Relaxed structures: CaTiB4C4

Biaxial strain was applied to CaTiB4C4 in the (001) plane. Positive strain is tensile. The atoms and the rest of the lattice relaxed, so that the only stress is the imposed one.

CaTiB4C4 (P4/m), -1% biaxial strain in the (001) plane, relaxed in PBEsol (GPAW):
{"group": "P4/m", "cell": {"a": 5.229, "c": 3.254}, "sites": [["B", "4k", 0.1325, 0.6384, 0.5], ["C", "4k", 0.1588, 0.3321, 0.5], ["Ca", "1c", 0.5, 0.5, 0], ["Ti", "1a", 0, 0, 0]]}

CaTiB4C4 (P4/m), -2% biaxial strain in the (001) plane, relaxed in PBEsol (GPAW):
{"group": "P4/m", "cell": {"a": 5.176, "c": 3.26}, "sites": [["B", "4k", 0.1325, 0.6376, 0.5], ["C", "4k", 0.1594, 0.3319, 0.5], ["Ca", "1c", 0.5, 0.5, 0], ["Ti", "1a", 0, 0, 0]]}

CaTiB4C4 (P4/m), -3% biaxial strain in the (001) plane, relaxed in PBEsol (GPAW):
{"group": "P4/m", "cell": {"a": 5.123, "c": 3.266}, "sites": [["B", "4k", 0.1324, 0.6368, 0.5], ["C", "4k", 0.1599, 0.3316, 0.5], ["Ca", "1c", 0.5, 0.5, 0], ["Ti", "1a", 0, 0, 0]]}

CaTiB4C4 (P4/m), -3% biaxial strain in the (001) plane, other dimensions held, relaxed in PBEsol (GPAW):
{"group": "P4/m", "cell": {"a": 5.123, "c": 3.249}, "sites": [["B", "4k", 0.1323, 0.6367, 0.5], ["C", "4k", 0.1599, 0.3315, 0.5], ["Ca", "1c", 0.5, 0.5, 0], ["Ti", "1a", 0, 0, 0]]}
